Relaxed structures: HfZrO4

Biaxial strain was applied to HfZrO4 in the (110) plane. Positive strain is tensile. The atoms and the rest of the lattice relaxed, so that the only stress is the imposed one.

HfZrO4 (P-4m2), -0.5% biaxial strain in the (110) plane, relaxed in PBE (GPAW):
{"group": "C222", "cell": {"a": 5.077, "b": 5.113, "c": 5.22}, "sites": [["Hf", "2c", 0, 0.5, 0.5], ["O", "4k", 0.25, 0.25, 0.1983], ["O", "4k", 0.25, 0.25, 0.6978], ["Zr", "2a", 0, 0, 0]]}

HfZrO4 (P-4m2), +0.5% biaxial strain in the (110) plane, relaxed in PBE (GPAW):
{"group": "C222", "cell": {"a": 5.093, "b": 5.128, "c": 5.273}, "sites": [["Hf", "2c", 0, 0.5, 0.5], ["O", "4k", 0.25, 0.25, 0.3063], ["O", "4k", 0.25, 0.25, 0.8058], ["Zr", "2a", 0, 0, 0]]}

HfZrO4 (P-4m2), +1% biaxial strain in the (110) plane, relaxed in PBE (GPAW):
{"group": "C222", "cell": {"a": 5.082, "b": 5.154, "c": 5.299}, "sites": [["Hf", "2c", 0, 0.5, 0.5], ["O", "4k", 0.25, 0.25, 0.3083], ["O", "4k", 0.25, 0.25, 0.8078], ["Zr", "2a", 0, 0, 0]]}

HfZrO4 (P-4m2), +1% biaxial strain in the (110) plane, other dimensions held, relaxed in PBE (GPAW):
{"group": "C222", "cell": {"a": 5.103, "b": 5.154, "c": 5.299}, "sites": [["Hf", "2c", 0, 0.5, 0.5], ["O", "4k", 0.25, 0.25, 0.3089], ["O", "4k", 0.25, 0.25, 0.8083], ["Zr", "2a", 0, 0, 0]]}
